Relaxed structures: Hf3TaRh2

In Hf3TaRh2, every Ta atom was replaced by Ti, Zr or Nb. Each began in the structure of Hf3TaRh2, and the atoms and the lattice relaxed within its symmetry.

Hf3TaRh2 (P4/mmm), relaxed in PBEsol (our DFT code):
{"group": "P4/mmm", "cell": {"a": 3.261, "c": 9.959}, "sites": [["Hf", "1a", 0, 0, 0], ["Hf", "2g", 0, 0, 0.3208], ["Rh", "2h", 0.5, 0.5, 0.1538], ["Ta", "1d", 0.5, 0.5, 0.5]]}

Hf3TaRh2 (P4/mmm), relaxed in rev-vdW-DF2 (VASP):
{"group": "P4/mmm", "cell": {"a": 3.275, "c": 10.014}, "sites": [["Hf", "1a", 0, 0, 0], ["Hf", "2g", 0, 0, 0.3207], ["Rh", "2h", 0.5, 0.5, 0.1536], ["Ta", "1d", 0.5, 0.5, 0.5]]}

Hf3TaRh2 (P4/mmm), relaxed in vdW-DF2 (VASP):
{"group": "P4/mmm", "cell": {"a": 3.359, "c": 10.311}, "sites": [["Hf", "1a", 0, 0, 0], ["Hf", "2g", 0, 0, 0.3218], ["Rh", "2h", 0.5, 0.5, 0.1534], ["Ta", "1d", 0.5, 0.5, 0.5]]}

Hf3TaRh2 (P4/mmm), relaxed in HSE06 (our DFT code):
{"group": "P4/mmm", "cell": {"a": 3.269, "c": 10.162}, "sites": [["Hf", "1a", 0, 0, 0], ["Hf", "2g", 0, 0, 0.3199], ["Rh", "2h", 0.5, 0.5, 0.1515], ["Ta", "1d", 0.5, 0.5, 0.5]]}

Hf3TiRh2 (P4/mmm), relaxed in rev-vdW-DF2 (VASP):
{"group": "P4/mmm", "cell": {"a": 3.261, "c": 9.993}, "sites": [["Hf", "1a", 0, 0, 0], ["Hf", "2g", 0, 0, 0.3212], ["Rh", "2h", 0.5, 0.5, 0.1548], ["Ti", "1d", 0.5, 0.5, 0.5]]}

Hf3TiRh2 (P4/mmm), relaxed in vdW-DF2 (VASP):
{"group": "P4/mmm", "cell": {"a": 3.347, "c": 10.257}, "sites": [["Hf", "1a", 0, 0, 0], ["Hf", "2g", 0, 0, 0.3228], ["Rh", "2h", 0.5, 0.5, 0.155], ["Ti", "1d", 0.5, 0.5, 0.5]]}

Hf3TiRh2 (P4/mmm), relaxed in r2SCAN (our DFT code):
{"group": "P4/mmm", "cell": {"a": 3.269, "c": 10.056}, "sites": [["Hf", "1a", 0, 0, 0], ["Hf", "2g", 0, 0, 0.3199], ["Rh", "2h", 0.5, 0.5, 0.154], ["Ti", "1d", 0.5, 0.5, 0.5]]}

Hf3TiRh2 (P4/mmm), relaxed in HSE06 (our DFT code):
{"group": "P4/mmm", "cell": {"a": 3.258, "c": 10.165}, "sites": [["Hf", "1a", 0, 0, 0], ["Hf", "2g", 0, 0, 0.3194], ["Rh", "2h", 0.5, 0.5, 0.1515], ["Ti", "1d", 0.5, 0.5, 0.5]]}

Hf3ZrRh2 (P4/mmm), relaxed in rev-vdW-DF2 (VASP):
{"group": "P4/mmm", "cell": {"a": 3.28, "c": 10.428}, "sites": [["Hf", "1a", 0, 0, 0], ["Hf", "2g", 0, 0, 0.3042], ["Rh", "2h", 0.5, 0.5, 0.1486], ["Zr", "1d", 0.5, 0.5, 0.5]]}

Hf3ZrRh2 (P4/mmm), relaxed in vdW-DF2 (VASP):
{"group": "P4/mmm", "cell": {"a": 3.366, "c": 10.726}, "sites": [["Hf", "1a", 0, 0, 0], ["Hf", "2g", 0, 0, 0.305], ["Rh", "2h", 0.5, 0.5, 0.1485], ["Zr", "1d", 0.5, 0.5, 0.5]]}

Hf3ZrRh2 (P4/mmm), relaxed in HSE06 (our DFT code):
{"group": "P4/mmm", "cell": {"a": 3.284, "c": 10.573}, "sites": [["Hf", "1a", 0, 0, 0], ["Hf", "2g", 0, 0, 0.303], ["Rh", "2h", 0.5, 0.5, 0.1457], ["Zr", "1d", 0.5, 0.5, 0.5]]}

Hf3NbRh2 (P4/mmm), relaxed in rev-vdW-DF2 (VASP):
{"group": "P4/mmm", "cell": {"a": 3.289, "c": 9.923}, "sites": [["Hf", "1a", 0, 0, 0], ["Hf", "2g", 0, 0, 0.323], ["Nb", "1d", 0.5, 0.5, 0.5], ["Rh", "2h", 0.5, 0.5, 0.1547]]}

Hf3NbRh2 (P4/mmm), relaxed in vdW-DF2 (VASP):
{"group": "P4/mmm", "cell": {"a": 3.374, "c": 10.21}, "sites": [["Hf", "1a", 0, 0, 0], ["Hf", "2g", 0, 0, 0.3242], ["Nb", "1d", 0.5, 0.5, 0.5], ["Rh", "2h", 0.5, 0.5, 0.1545]]}

Hf3NbRh2 (P4/mmm), relaxed in r2SCAN (our DFT code):
{"group": "P4/mmm", "cell": {"a": 3.29, "c": 9.999}, "sites": [["Hf", "1a", 0, 0, 0], ["Hf", "2g", 0, 0, 0.3218], ["Nb", "1d", 0.5, 0.5, 0.5], ["Rh", "2h", 0.5, 0.5, 0.1539]]}

Hf3NbRh2 (P4/mmm), relaxed in HSE06 (our DFT code):
{"group": "P4/mmm", "cell": {"a": 3.283, "c": 10.062}, "sites": [["Hf", "1a", 0, 0, 0], ["Hf", "2g", 0, 0, 0.3216], ["Nb", "1d", 0.5, 0.5, 0.5], ["Rh", "2h", 0.5, 0.5, 0.1525]]}

Hf3ZrRh2 (P4/mmm), held on the lattice of Hf3TaRh2, relaxed in PBEsol (our DFT code):
{"group": "P4/mmm", "cell": {"a": 3.261, "c": 9.959}, "sites": [["Hf", "1a", 0, 0, 0], ["Hf", "2g", 0, 0, 0.3083], ["Rh", "2h", 0.5, 0.5, 0.1517], ["Zr", "1d", 0.5, 0.5, 0.5]]}

Hf3ZrRh2 (P4/mmm), held on the lattice of Hf3TaRh2, relaxed in rev-vdW-DF2 (VASP):
{"group": "P4/mmm", "cell": {"a": 3.275, "c": 10.014}, "sites": [["Hf", "1a", 0, 0, 0], ["Hf", "2g", 0, 0, 0.3079], ["Rh", "2h", 0.5, 0.5, 0.1515], ["Zr", "1d", 0.5, 0.5, 0.5]]}

Hf3ZrRh2 (P4/mmm), held on the lattice of Hf3TaRh2, relaxed in vdW-DF2 (VASP):
{"group": "P4/mmm", "cell": {"a": 3.359, "c": 10.31}, "sites": [["Hf", "1a", 0, 0, 0], ["Hf", "2g", 0, 0, 0.3082], ["Rh", "2h", 0.5, 0.5, 0.1511], ["Zr", "1d", 0.5, 0.5, 0.5]]}

Hf3ZrRh2 (P4/mmm), held on the lattice of Hf3TaRh2, relaxed in r2SCAN (our DFT code):
{"group": "P4/mmm", "cell": {"a": 3.275, "c": 10.093}, "sites": [["Hf", "1a", 0, 0, 0], ["Hf", "2g", 0, 0, 0.3069], ["Rh", "2h", 0.5, 0.5, 0.1504], ["Zr", "1d", 0.5, 0.5, 0.5]]}

Hf3ZrRh2 (P4/mmm), held on the lattice of Hf3TaRh2, relaxed in HSE06 (our DFT code):
{"group": "P4/mmm", "cell": {"a": 3.269, "c": 10.162}, "sites": [["Hf", "1a", 0, 0, 0], ["Hf", "2g", 0, 0, 0.307], ["Rh", "2h", 0.5, 0.5, 0.1487], ["Zr", "1d", 0.5, 0.5, 0.5]]}
